Relaxed structures: InP

The outermost plane of P on both faces of a (110) film of InP was replaced by N, As or Bi. The film has 8 atoms in its cell. They relaxed, at the in-plane lattice that an earlier step gave it.

A (110) film of InP, about 8 Å thick, with Bi for the outermost P, relaxed in PBEsol (VASP):
8
Lattice="5.8695 0 0 0 4.1504 0 0 0 19.7303" pbc="T T F"
Bi 4.542 0 5.998
In 3.056 2.075 7.167
In 5.743 0 8.643
P 1.334 2.075 8.973
P 4.268 0 10.757
In 2.808 2.075 11.088
In 0.121 0 12.563
Bi 1.607 2.075 13.733
